Relaxed structures from a DFT study of interstitial P in LiNbO3 (R3c)

They can include metastable forms and reference structures, such as a clean host or a free molecule. Learned potentials proposed many of the starting structures, and made any amorphous part.

A periodic cell (Li16Nb16O48P, charge -1), relaxed in DD-RSH-CAM:
81
Lattice="-5.1376 -8.8986 0 -10.2753 0 0 -5.1376 -2.9662 -9.2559" pbc="T T T"
Nb -12.681 -10.323 -8.663
Nb -18.005 -10.374 -8.561
Nb -15.448 -5.86 -8.595
Nb -10.263 -5.931 -8.615
Li -15.426 -8.761 -7.913
O -12.159 -8.783 -7.82
O -14.368 -7.117 -7.767
O -9.329 -10.59 -7.67
O -17.355 -8.846 -7.693
O -9.243 -7.182 -7.682
O -11.874 -6.126 -7.689
O -6.752 -6.137 -7.654
O -14.824 -4.345 -7.707
O -9.7 -4.343 -7.743
O -11.838 -2.763 -7.658
O -6.739 -2.736 -7.635
O -14.41 -10.337 -7.376
Li -10.281 -8.821 -6.967
Li -12.892 -4.497 -6.986
Li -7.794 -4.406 -6.958
Nb -12.85 -7.339 -6.264
Nb -7.685 -7.426 -6.246
Nb -10.385 -3.038 -6.205
Nb -5.132 -2.98 -6.234
P -13.855 -9.462 -5.956
O -13.533 -5.718 -5.481
O -8.693 -8.715 -5.376
O -11.162 -7.651 -5.418
O -8.745 -3.348 -5.373
O -10.828 -10.349 -5.346
O -16.386 -7.606 -5.29
O -8.334 -5.932 -5.341
O -11.31 -4.38 -5.344
O -6.161 -4.235 -5.337
O -13.8 -3.155 -5.34
O -16.213 -10.541 -5.219
Li -10.275 -5.991 -4.716
Li -15.39 -5.921 -4.702
O -13.625 -8.047 -4.56
Li -2.62 -1.474 -4.584
Li -7.414 -1.744 -4.478
Nb -15.338 -8.941 -4.09
Nb -10.28 -8.88 -3.973
Nb -12.861 -4.481 -3.963
Nb -7.775 -4.498 -3.911
O -9.673 -7.368 -3.055
O -4.248 -4.718 -3.069
O -7.139 -2.955 -3.059
O -4.146 -1.282 -3.06
O -11.851 -9.194 -3.042
O -6.832 -9.212 -3.039
O -11.911 -5.805 -3.043
O -6.805 -5.739 -2.982
O -9.404 -4.68 -3.023
O -12.275 -3.014 -3.022
O -9.292 -1.273 -2.979
Li -12.987 -7.523 -2.847
O -15.05 -7.378 -2.832
Li -7.642 -7.467 -2.482
Li -10.31 -2.917 -2.379
Li -5.155 -2.952 -2.302
Nb -5.063 -5.92 -1.678
Nb -2.574 -1.392 -1.682
Nb -10.324 -5.955 -1.632
Nb -7.754 -1.469 -1.62
O -8.752 -2.766 -0.76
O -3.61 -2.741 -0.77
O -6.12 -1.711 -0.756
O -13.46 -8.852 -0.706
O -8.36 -8.843 -0.691
O -11.247 -7.236 -0.651
O -6.168 -7.226 -0.67
O -8.745 -6.162 -0.658
O -13.804 -6.127 -0.674
O -10.928 -4.465 -0.679
O -5.762 -4.385 -0.742
O -11.235 -1.71 -0.745
Li -15.379 -8.9 -0.107
Li -5.19 -0.101 -0.091
Li -7.685 -4.402 -0.029
Li -2.612 -4.394 -0.04

A periodic cell (Li16Nb16O48P, charge +2, net moment 1 μB), relaxed in DD-RSH-CAM:
81
Lattice="-5.1376 -8.8986 0 -10.2753 0 0 -5.1376 -2.9662 -9.2559" pbc="T T T"
Nb -17.981 -10.381 -8.6
Nb -10.312 -6.026 -8.554
Nb -12.892 -10.303 -8.548
Nb -15.314 -5.916 -8.53
O -6.851 -5.968 -7.833
O -9.422 -4.422 -7.844
O -6.823 -2.97 -7.85
O -9.332 -10.67 -7.714
O -17.411 -8.841 -7.708
O -11.791 -2.752 -7.712
O -14.458 -10.524 -7.597
O -12.151 -8.895 -7.625
O -14.405 -7.28 -7.611
O -9.345 -7.254 -7.587
O -11.924 -6.086 -7.649
O -14.722 -4.475 -7.579
Li -10.23 -8.968 -7.003
Li -15.479 -8.908 -7.002
Li -12.793 -4.372 -6.992
Li -7.708 -4.454 -6.621
Nb -12.805 -7.398 -6.347
Nb -7.734 -7.401 -6.254
Nb -10.24 -2.956 -6.27
Nb -5.142 -2.992 -6.254
O -16.013 -10.357 -5.404
O -10.897 -10.36 -5.421
O -8.714 -8.708 -5.408
O -16.375 -7.648 -5.417
O -8.312 -5.885 -5.351
O -6.169 -4.257 -5.355
O -11.277 -4.245 -5.431
O -13.807 -3.178 -5.4
O -8.644 -3.216 -5.35
Li -17.964 -10.381 -5.307
O -11.194 -7.636 -5.3
O -13.514 -5.857 -5.252
O -13.853 -8.725 -5.215
Li -10.261 -5.846 -4.666
Li -7.654 -1.528 -4.664
Li -5.21 -5.962 -4.647
Nb -15.257 -8.917 -4.037
Nb -10.33 -8.787 -4.019
Nb -12.938 -4.578 -4.033
Nb -7.707 -4.447 -3.879
O -6.898 -9.192 -3.186
O -12.235 -2.785 -3.187
O -4.018 -1.36 -3.179
O -11.839 -9.183 -3.05
O -14.889 -7.398 -3.023
O -9.653 -7.412 -3.028
O -11.817 -5.672 -3.046
O -6.704 -5.741 -3.025
O -9.336 -4.684 -3.028
O -4.192 -4.648 -2.998
O -7.093 -2.928 -3.024
O -9.296 -1.301 -3.001
P -2.569 -1.481 -2.611
Li -7.709 -7.485 -2.291
Li -12.851 -7.412 -2.315
Li -5.083 -2.959 -2.288
Li -10.326 -2.927 -2.3
Nb -5.167 -5.955 -1.62
Nb -10.279 -5.888 -1.606
Nb -7.684 -1.511 -1.602
O -13.422 -8.868 -0.755
O -11.307 -7.192 -0.758
O -6.181 -7.219 -0.73
O -13.814 -6.199 -0.743
O -8.657 -6.126 -0.684
O -10.878 -4.399 -0.717
O -5.783 -4.428 -0.685
O -8.687 -2.804 -0.677
O -6.073 -1.729 -0.735
O -8.475 -8.756 -0.609
O -3.597 -2.96 -0.604
O -11.043 -1.65 -0.588
Li -10.388 -8.866 -0.085
Li -15.336 -8.808 -0.109
Li -12.818 -4.564 -0.093
Li -7.697 -4.457 -0.12
Nb -2.573 -1.479 -0.118

A periodic cell (Li16Nb16O48P, charge -2, net moment 1 μB), relaxed in DD-RSH-CAM:
81
Lattice="-5.1376 -8.8986 0 -10.2753 0 0 -5.1376 -2.9662 -9.2559" pbc="T T T"
Li -15.368 -2.961 -9.236
Nb -15.466 -5.986 -8.621
Nb -17.919 -10.394 -8.549
Nb -12.86 -10.35 -8.539
Nb -10.265 -5.894 -8.532
O -9.369 -10.667 -7.695
O -12.218 -8.86 -7.663
O -14.387 -7.236 -7.69
O -6.766 -6.169 -7.675
O -14.828 -4.43 -7.69
O -6.721 -2.77 -7.684
O -14.466 -10.61 -7.633
O -17.354 -8.93 -7.556
O -9.301 -7.179 -7.632
O -11.889 -6.119 -7.633
O -9.602 -4.442 -7.592
O -11.852 -2.819 -7.609
Li -15.4 -8.908 -6.98
Li -12.895 -4.441 -6.994
Li -7.628 -4.403 -7.025
Li -10.243 -8.946 -6.928
Nb -7.676 -7.532 -6.253
Nb -12.91 -7.412 -6.266
Nb -5.134 -2.978 -6.293
Nb -10.287 -2.949 -6.251
O -8.846 -8.873 -5.504
O -10.932 -10.417 -5.363
O -13.899 -8.731 -5.387
O -11.308 -7.695 -5.391
O -11.299 -4.265 -5.365
O -6.231 -4.287 -5.436
O -16.036 -10.363 -5.349
O -16.335 -7.608 -5.297
O -13.477 -5.913 -5.333
O -13.815 -3.242 -5.344
O -8.665 -3.2 -5.329
Li -10.505 -5.961 -5.151
O -8.548 -6.043 -4.964
Li -7.792 -10.376 -4.698
Li -12.818 -10.31 -4.631
Li -5.223 -5.888 -4.642
Nb -15.379 -8.877 -3.913
Nb -10.281 -8.925 -3.938
Nb -12.822 -4.445 -3.922
Nb -7.678 -4.309 -3.881
P -8.947 -7.003 -3.599
O -12.061 -9.166 -3.154
O -6.582 -5.578 -3.051
O -4.064 -1.366 -3.086
O -6.7 -9.189 -3.018
O -14.798 -7.381 -2.989
O -11.839 -5.753 -3.038
O -4.145 -4.653 -2.992
O -12.187 -2.96 -3.035
O -6.978 -2.849 -3.029
O -9.287 -1.306 -3.038
O -9.238 -4.439 -2.893
Li -12.801 -7.455 -2.334
Li -10.263 -2.924 -2.263
Li -5.095 -2.921 -2.345
O -10.091 -7.947 -2.221
Li -7.314 -7.603 -2.11
Nb -10.184 -5.988 -1.756
Nb -5.117 -5.848 -1.576
Nb -2.568 -1.503 -1.639
Nb -7.672 -1.417 -1.633
O -8.215 -8.879 -0.718
O -13.449 -8.81 -0.748
O -6.138 -7.174 -0.724
O -5.782 -4.355 -0.699
O -10.848 -4.342 -0.731
O -3.576 -2.775 -0.722
O -8.653 -2.71 -0.726
O -11.21 -1.712 -0.744
O -6.049 -1.628 -0.724
O -11.427 -7.027 -0.551
O -8.674 -6.157 -0.636
O -13.842 -6.069 -0.633
Li -10.262 -8.745 -0.517
Li -12.754 -4.469 -0.056
Li -7.748 -4.414 -0.048

A periodic cell (Li16Nb16O48P, net moment 1 μB), relaxed in DD-RSH-CAM:
81
Lattice="-5.1376 -8.8986 0 -10.2753 0 0 -5.1376 -2.9662 -9.2559" pbc="T T T"
Li -10.266 -11.791 -9.214
Li -13.417 -7.69 -9.016
Nb -12.856 -10.389 -8.568
Nb -17.982 -10.292 -8.607
Nb -15.457 -5.847 -8.547
Nb -10.23 -5.843 -8.43
O -9.315 -10.599 -7.684
O -17.344 -8.82 -7.664
O -12.29 -8.802 -7.739
O -9.275 -7.228 -7.661
O -6.774 -6.114 -7.656
O -14.78 -4.374 -7.653
O -11.787 -2.719 -7.687
O -6.674 -2.748 -7.697
O -14.443 -10.593 -7.635
O -14.448 -7.156 -7.631
O -11.84 -6.101 -7.567
O -9.551 -4.346 -7.619
Li -10.272 -8.899 -7.015
Li -12.808 -4.37 -6.977
Li -7.642 -4.404 -7.031
Li -15.415 -8.852 -6.934
Nb -7.696 -7.463 -6.263
Nb -5.107 -2.947 -6.255
Nb -12.845 -7.381 -6.233
Nb -10.273 -2.941 -6.246
O -8.442 -5.963 -5.456
O -10.912 -10.339 -5.379
O -13.858 -8.715 -5.397
O -8.726 -8.746 -5.362
O -16.356 -7.684 -5.4
O -13.465 -5.884 -5.366
O -11.296 -4.237 -5.371
O -6.141 -4.226 -5.427
O -16.033 -10.326 -5.347
O -11.255 -7.675 -5.327
O -13.77 -3.165 -5.346
O -8.668 -3.156 -5.307
Li -12.841 -10.309 -4.786
Li -15.435 -5.933 -4.757
Li -17.966 -10.36 -4.658
Li -10.35 -5.992 -4.616
Nb -7.76 -4.654 -4.116
Nb -15.367 -8.96 -3.956
Nb -10.255 -8.94 -3.947
Nb -12.821 -4.421 -3.949
O -6.669 -5.971 -3.391
O -6.707 -9.12 -3.06
O -14.7 -7.428 -3.098
O -9.713 -7.43 -3.063
O -11.867 -5.765 -3.076
O -4.188 -4.68 -3.109
O -9.2 -1.344 -3.085
O -4.073 -1.301 -3.052
O -11.881 -9.308 -3.05
O -9.388 -4.746 -3.007
O -12.219 -2.944 -3.008
O -6.848 -3.343 -2.593
Li -7.721 -7.438 -2.411
Li -4.829 -2.959 -2.389
Li -12.768 -7.401 -2.316
Li -10.17 -3.006 -2.321
Nb -5.105 -6.06 -1.798
Nb -10.326 -5.881 -1.658
Nb -2.521 -1.431 -1.599
Nb -7.707 -1.413 -1.547
P -6.774 -4.391 -1.374
O -8.301 -8.809 -0.753
O -11.338 -7.25 -0.788
O -13.5 -8.846 -0.716
O -6.142 -7.178 -0.75
O -8.782 -6.266 -0.693
O -13.739 -6.179 -0.697
O -10.905 -4.399 -0.704
O -5.317 -4.218 -0.736
O -8.829 -2.667 -0.741
O -3.487 -2.65 -0.653
O -11.201 -1.626 -0.682
O -6.128 -1.668 -0.593
Li -2.639 -4.439 -0.075
Li -10.337 -8.792 -0.015

A periodic cell (Li16Nb16O48P, charge +1), relaxed in r2SCAN:
81
Lattice="-5.1376 -8.8986 0 -10.2753 0 0 -5.1376 -2.9662 -9.2559" pbc="T T T"
Li -15.438 -11.805 -9.233
Li -10.296 -11.808 -9.193
Li -13.389 -7.623 -9.015
Nb -12.849 -10.383 -8.563
Nb -18.007 -10.333 -8.604
Nb -15.461 -5.842 -8.538
Nb -10.216 -5.846 -8.434
O -9.378 -10.533 -7.668
O -17.253 -8.811 -7.684
O -12.217 -8.771 -7.749
O -9.283 -7.299 -7.662
O -11.817 -2.795 -7.689
O -6.684 -2.816 -7.688
O -14.503 -10.532 -7.641
O -14.481 -7.22 -7.619
O -11.899 -6.065 -7.608
O -6.837 -6.07 -7.646
O -14.716 -4.345 -7.648
O -9.483 -4.295 -7.644
Li -7.647 -4.394 -7.061
Li -10.327 -8.871 -6.978
Li -15.374 -8.865 -6.92
Li -12.818 -4.397 -6.943
Nb -7.657 -7.524 -6.305
Nb -10.277 -2.93 -6.255
Nb -12.851 -7.382 -6.241
Nb -5.113 -2.931 -6.237
O -8.529 -5.918 -5.476
O -16.103 -10.296 -5.362
O -10.981 -10.317 -5.37
O -13.84 -8.785 -5.408
O -8.691 -8.8 -5.361
O -16.296 -7.605 -5.39
O -11.192 -7.635 -5.35
O -13.521 -5.844 -5.383
O -11.265 -4.309 -5.383
O -6.165 -4.291 -5.396
O -13.721 -3.106 -5.347
O -8.6 -3.101 -5.297
Li -12.857 -10.317 -4.736
Li -15.408 -5.92 -4.719
Li -10.385 -6.003 -4.619
Li -2.552 -1.47 -4.573
Nb -7.821 -4.686 -4.189
Nb -12.817 -4.417 -3.953
Nb -15.367 -8.964 -3.95
Nb -10.256 -8.92 -3.937
O -6.746 -5.993 -3.35
O -6.763 -9.05 -3.069
O -14.618 -7.402 -3.132
O -9.63 -7.374 -3.071
O -11.854 -5.827 -3.09
O -4.234 -4.651 -3.128
O -9.215 -1.418 -3.08
O -4.093 -1.356 -3.054
O -11.934 -9.227 -3.049
O -9.354 -4.679 -3.044
O -12.138 -2.908 -3.027
O -6.854 -3.359 -2.675
Li -4.849 -2.964 -2.352
Li -12.781 -7.419 -2.316
Li -7.747 -7.443 -2.337
Li -10.195 -2.998 -2.286
Nb -5.067 -6.079 -1.793
Nb -10.352 -5.923 -1.631
Nb -7.713 -1.422 -1.55
Nb -2.518 -1.43 -1.605
P -6.796 -4.408 -1.424
O -8.372 -8.794 -0.752
O -11.307 -7.344 -0.788
O -13.579 -8.83 -0.709
O -6.127 -7.246 -0.744
O -8.738 -6.222 -0.698
O -13.663 -6.143 -0.73
O -10.954 -4.374 -0.722
O -5.341 -4.212 -0.748
O -8.792 -2.751 -0.721
O -11.136 -1.578 -0.697
O -3.45 -2.714 -0.634
O -6.067 -1.642 -0.628
Li -2.629 -4.441 -0.062
